Relaxed structures: SrMg2Cu2Sn2

In SrMg2Cu2Sn2, one Mg atom in 8 was replaced by Ag or In. All runs used one cell of 28 atoms, in which the atoms and the lattice relaxed.

SrMg2Cu2Sn2 (R-3m), relaxed in r2SCAN:
{"group": "R-3m", "cell": {"a": 4.531, "c": 26.643}, "sites": [["Cu", "6c", 0, 0, 0.4306], ["Mg", "6c", 0, 0, 0.1357], ["Sn", "6c", 0, 0, 0.2496], ["Sr", "3a", 0, 0, 0]]}

SrMg2Cu2Sn2 (R-3m), relaxed in PBEsol:
{"group": "R-3m", "cell": {"a": 4.488, "c": 26.353}, "sites": [["Cu", "6c", 0, 0, 0.4329], ["Mg", "6c", 0, 0, 0.1365], ["Sn", "6c", 0, 0, 0.2514], ["Sr", "3a", 0, 0, 0]]}

SrMg2Cu2Sn2 (R-3m), relaxed in r2SCAN+D3(BJ):
{"group": "R-3m", "cell": {"a": 4.488, "c": 26.3}, "sites": [["Cu", "6c", 0, 0, 0.4368], ["Mg", "6c", 0, 0, 0.1371], ["Sn", "6c", 0, 0, 0.2507], ["Sr", "3a", 0, 0, 0]]}

SrMg2Cu2Sn2 (R-3m), relaxed in HISS:
{"group": "R-3m", "cell": {"a": 4.57, "c": 26.575}, "sites": [["Cu", "6c", 0, 0, 0.4273], ["Mg", "6c", 0, 0, 0.1349], ["Sn", "6c", 0, 0, 0.2488], ["Sr", "3a", 0, 0, 0]]}

SrMg2Cu2Sn2 (R-3m), relaxed in HSE06:
{"group": "R-3m", "cell": {"a": 4.576, "c": 26.586}, "sites": [["Cu", "6c", 0, 0, 0.4276], ["Mg", "6c", 0, 0, 0.1352], ["Sn", "6c", 0, 0, 0.2492], ["Sr", "3a", 0, 0, 0]]}

Ag substituting for Mg in SrMg2Cu2Sn2 (R-3m), 1 in 8, relaxed in r2SCAN:
{"group": "R3m", "cell": {"a": 9.027, "c": 26.672}, "sites": [["Ag", "3a", 0, 0, 0.862], ["Cu", "3a", 0, 0, 0.4374], ["Cu", "3a", 0, 0, 0.5713], ["Cu", "9b", 0.0002, 0.5001, 0.5678], ["Cu", "9b", 0.167, 0.334, 0.7598], ["Mg", "3a", 0, 0, 0.1356], ["Mg", "9b", 0.1698, 0.3396, 0.198], ["Mg", "9b", 0.1756, 0.3512, 0.4715], ["Sn", "3a", 0, 0, 0.2481], ["Sn", "3a", 0, 0, 0.7465], ["Sn", "9b", 0.1678, 0.3356, 0.5842], ["Sn", "9b", 0.1684, 0.3368, 0.0851], ["Sr", "3a", 0, 0, 0.9995], ["Sr", "9b", 0.004, 0.502, 0.0001]]}

Ag substituting for Mg in SrMg2Cu2Sn2 (R-3m), 1 in 8, relaxed in PBEsol (doubtful: this method may have relaxed the cell to another structure than the given one):
{"group": "R3m", "cell": {"a": 8.917, "c": 26.443}, "sites": [["Ag", "3a", 0, 0, 0.1367], ["Cu", "3a", 0, 0, 0.4354], ["Cu", "3a", 0, 0, 0.5427], ["Cu", "9b", 0.0004, 0.5002, 0.4378], ["Cu", "9b", 0.0025, 0.5013, 0.5721], ["Mg", "3a", 0, 0, 0.8644], ["Mg", "9b", 0.0082, 0.5041, 0.1375], ["Mg", "9b", 0.0243, 0.5122, 0.8603], ["Sn", "3a", 0, 0, 0.2559], ["Sn", "3a", 0, 0, 0.7509], ["Sn", "9b", 0.0038, 0.5019, 0.7472], ["Sn", "9b", 0.0109, 0.5055, 0.2497], ["Sr", "3a", 0, 0, 0.9983], ["Sr", "9b", 0.1684, 0.3368, 0.334]]}

Ag substituting for Mg in SrMg2Cu2Sn2 (R-3m), 1 in 8, relaxed in r2SCAN+D3(BJ) (doubtful: this method may have relaxed the cell to another structure than the given one):
{"group": "R3m", "cell": {"a": 8.944, "c": 26.394}, "sites": [["Ag", "3a", 0, 0, 0.1381], ["Cu", "3a", 0, 0, 0.4357], ["Cu", "3a", 0, 0, 0.5493], ["Cu", "9b", 0.0003, 0.5001, 0.437], ["Cu", "9b", 0.0017, 0.5008, 0.5704], ["Mg", "3a", 0, 0, 0.8639], ["Mg", "9b", 0.0066, 0.5033, 0.137], ["Mg", "9b", 0.0192, 0.5096, 0.8607], ["Sn", "3a", 0, 0, 0.2541], ["Sn", "3a", 0, 0, 0.7513], ["Sn", "9b", 0.0022, 0.5011, 0.7482], ["Sn", "9b", 0.0068, 0.5034, 0.2491], ["Sr", "3a", 0, 0, 0.9996], ["Sr", "9b", 0.1684, 0.3368, 0.3335]]}

Ag substituting for Mg in SrMg2Cu2Sn2 (R-3m), 1 in 8, relaxed in HISS:
{"group": "R3m", "cell": {"a": 9.125, "c": 26.564}, "sites": [["Ag", "3a", 0, 0, 0.1377], ["Cu", "3a", 0, 0, 0.4261], ["Cu", "3a", 0, 0, 0.57], ["Cu", "9b", 0.1667, 0.3334, 0.9087], ["Cu", "9b", 0.1669, 0.3338, 0.7619], ["Mg", "3a", 0, 0, 0.8653], ["Mg", "9b", 0.0047, 0.5024, 0.134], ["Mg", "9b", 0.0148, 0.5074, 0.8631], ["Sn", "3a", 0, 0, 0.2526], ["Sn", "3a", 0, 0, 0.7526], ["Sn", "9b", 0.0017, 0.5008, 0.7503], ["Sn", "9b", 0.002, 0.501, 0.2471], ["Sr", "3a", 0, 0, 0.0014], ["Sr", "9b", 0.1685, 0.337, 0.3331]]}

Ag substituting for Mg in SrMg2Cu2Sn2 (R-3m), 1 in 8, relaxed in HSE06:
{"group": "R3m", "cell": {"a": 9.129, "c": 26.592}, "sites": [["Ag", "3a", 0, 0, 0.8621], ["Cu", "3a", 0, 0, 0.4309], ["Cu", "3a", 0, 0, 0.5734], ["Cu", "9b", 0, 0.5, 0.425], ["Cu", "9b", 0.0004, 0.5002, 0.5709], ["Mg", "3a", 0, 0, 0.135], ["Mg", "9b", 0.1691, 0.3382, 0.1989], ["Mg", "9b", 0.1744, 0.3487, 0.4707], ["Sn", "3a", 0, 0, 0.2478], ["Sn", "3a", 0, 0, 0.747], ["Sn", "9b", 0.1675, 0.335, 0.5835], ["Sn", "9b", 0.1677, 0.3354, 0.0858], ["Sr", "3a", 0, 0, 0.9987], ["Sr", "9b", 0.004, 0.502, 0.0002]]}

In substituting for Mg in SrMg2Cu2Sn2 (R-3m), 1 in 8, relaxed in r2SCAN:
{"group": "R3m", "cell": {"a": 9.039, "c": 26.682}, "sites": [["Cu", "3a", 0, 0, 0.4538], ["Cu", "3a", 0, 0, 0.5615], ["Cu", "9b", 0.0015, 0.5007, 0.5683], ["Cu", "9b", 0.1677, 0.3354, 0.7648], ["In", "3a", 0, 0, 0.1357], ["Mg", "3a", 0, 0, 0.8648], ["Mg", "9b", 0.168, 0.336, 0.1957], ["Mg", "9b", 0.1704, 0.3408, 0.4701], ["Sn", "3a", 0, 0, 0.2499], ["Sn", "3a", 0, 0, 0.7489], ["Sn", "9b", 0.0002, 0.5001, 0.2498], ["Sn", "9b", 0.1727, 0.3453, 0.0814], ["Sr", "3a", 0, 0, 0.0007], ["Sr", "9b", 0.1693, 0.3386, 0.3315]]}

In substituting for Mg in SrMg2Cu2Sn2 (R-3m), 1 in 8, relaxed in PBEsol:
{"group": "R3m", "cell": {"a": 8.961, "c": 26.415}, "sites": [["Cu", "3a", 0, 0, 0.4383], ["Cu", "3a", 0, 0, 0.5426], ["Cu", "9b", 0.0029, 0.5015, 0.5692], ["Cu", "9b", 0.1673, 0.3346, 0.7656], ["In", "3a", 0, 0, 0.8644], ["Mg", "3a", 0, 0, 0.135], ["Mg", "9b", 0.0023, 0.5011, 0.1382], ["Mg", "9b", 0.0099, 0.505, 0.8629], ["Sn", "3a", 0, 0, 0.253], ["Sn", "3a", 0, 0, 0.7486], ["Sn", "9b", 0.0153, 0.5077, 0.2533], ["Sn", "9b", 0.1667, 0.3334, 0.0819], ["Sr", "3a", 0, 0, 0.9987], ["Sr", "9b", 0.0056, 0.5028, 0.0021]]}

In substituting for Mg in SrMg2Cu2Sn2 (R-3m), 1 in 8, relaxed in r2SCAN+D3(BJ):
{"group": "R3m", "cell": {"a": 8.974, "c": 26.381}, "sites": [["Cu", "3a", 0, 0, 0.4387], ["Cu", "3a", 0, 0, 0.545], ["Cu", "9b", 0.0019, 0.501, 0.566], ["Cu", "9b", 0.1674, 0.3347, 0.7683], ["In", "3a", 0, 0, 0.8637], ["Mg", "3a", 0, 0, 0.136], ["Mg", "9b", 0.0033, 0.5017, 0.1381], ["Mg", "9b", 0.0075, 0.5037, 0.8627], ["Sn", "3a", 0, 0, 0.2518], ["Sn", "3a", 0, 0, 0.7492], ["Sn", "9b", 0.0004, 0.5002, 0.7495], ["Sn", "9b", 0.0126, 0.5063, 0.2525], ["Sr", "3a", 0, 0, 0.999], ["Sr", "9b", 0.0053, 0.5027, 0.0018]]}

In substituting for Mg in SrMg2Cu2Sn2 (R-3m), 1 in 8, relaxed in HISS (doubtful: this method may have relaxed the cell to another structure than the given one):
{"group": "R3m", "cell": {"a": 9.138, "c": 26.595}, "sites": [["Cu", "3a", 0, 0, 0.4264], ["Cu", "3a", 0, 0, 0.5689], ["Cu", "9b", 0.0005, 0.5002, 0.5726], ["Cu", "9b", 0.167, 0.334, 0.7599], ["In", "3a", 0, 0, 0.863], ["Mg", "3a", 0, 0, 0.1351], ["Mg", "9b", 0.0018, 0.5009, 0.8649], ["Mg", "9b", 0.002, 0.501, 0.1352], ["Sn", "3a", 0, 0, 0.2492], ["Sn", "3a", 0, 0, 0.7495], ["Sn", "9b", 0.0004, 0.5002, 0.7515], ["Sn", "9b", 0.0037, 0.5019, 0.2511], ["Sr", "3a", 0, 0, 0.0002], ["Sr", "9b", 0.005, 0.5025, 0.0008]]}

In substituting for Mg in SrMg2Cu2Sn2 (R-3m), 1 in 8, relaxed in HSE06 (doubtful: this method may have relaxed the cell to another structure than the given one):
{"group": "R3m", "cell": {"a": 9.15, "c": 26.633}, "sites": [["Cu", "3a", 0, 0, 0.4268], ["Cu", "3a", 0, 0, 0.5694], ["Cu", "9b", 0.0005, 0.5002, 0.5724], ["Cu", "9b", 0.1669, 0.3338, 0.76], ["In", "3a", 0, 0, 0.8626], ["Mg", "3a", 0, 0, 0.1354], ["Mg", "9b", 0.0013, 0.5007, 0.8647], ["Mg", "9b", 0.0015, 0.5008, 0.1355], ["Sn", "3a", 0, 0, 0.2494], ["Sn", "3a", 0, 0, 0.7486], ["Sn", "9b", 0.0004, 0.5002, 0.7511], ["Sn", "9b", 0.004, 0.502, 0.2515], ["Sr", "3a", 0, 0, 0.0002], ["Sr", "9b", 0.0053, 0.5027, 0.0007]]}
